Relaxed structures: AlSb

One point defect at a time was put into AlSb: Al vacancy; Sb vacancy; Al interstitial. The perfect cell has 32 atoms. Its lattice was held, and the atoms relaxed.

A neutral Al vacancy in AlSb (F-43m), 32-atom cell, spin-polarized, relaxed in LDA (CP2K):
{"group": "I-43m", "cell": {"a": 12.201}, "sites": [["Al", "6b", 0, 0, 0.5], ["Al", "24g", 0.002, 0.246, 0.246], ["Sb", "8c", 0.1128, 0.1128, 0.1128], ["Sb", "24g", 0.1259, 0.3739, 0.3739]]}

A neutral Sb vacancy in AlSb (F-43m), 32-atom cell, spin-polarized, relaxed in LDA (CP2K):
{"group": "I-43m", "cell": {"a": 12.201}, "sites": [["Al", "8c", 0.1097, 0.1097, 0.8903], ["Al", "24g", 0.126, 0.3732, 0.6268], ["Sb", "6b", 0, 0, 0.5], ["Sb", "24g", 0.0008, 0.2455, 0.7545]]}

A neutral Al interstitial in AlSb (F-43m), 32-atom cell, relaxed in PBE (Quantum ESPRESSO):
{"group": "I-43m", "cell": {"a": 12.444}, "sites": [["Al", "2a", 0, 0, 0], ["Al", "8c", 0.1295, 0.1295, 0.1295], ["Al", "24g", 0.1236, 0.3749, 0.3749], ["Sb", "8c", 0.2467, 0.2467, 0.7533], ["Sb", "12d", 0, 0.25, 0.5], ["Sb", "12e", 0, 0, 0.2521]]}

A neutral Al interstitial in AlSb (F-43m), 32-atom cell, relaxed in PBEsol (VASP):
{"group": "I-43m", "cell": {"a": 12.337}, "sites": [["Al", "2a", 0, 0, 0], ["Al", "8c", 0.1301, 0.1301, 0.1301], ["Al", "24g", 0.1237, 0.3752, 0.3752], ["Sb", "8c", 0.2461, 0.2461, 0.7539], ["Sb", "12d", 0, 0.25, 0.5], ["Sb", "12e", 0, 0, 0.2514]]}

A neutral Al interstitial in AlSb (F-43m), 32-atom cell, relaxed in LDA (CP2K):
{"group": "I-43m", "cell": {"a": 12.201}, "sites": [["Al", "2a", 0, 0, 0], ["Al", "8c", 0.1299, 0.1299, 0.1299], ["Al", "24g", 0.1237, 0.375, 0.375], ["Sb", "8c", 0.2464, 0.2464, 0.7536], ["Sb", "12d", 0, 0.25, 0.5], ["Sb", "12e", 0, 0, 0.2518]]}
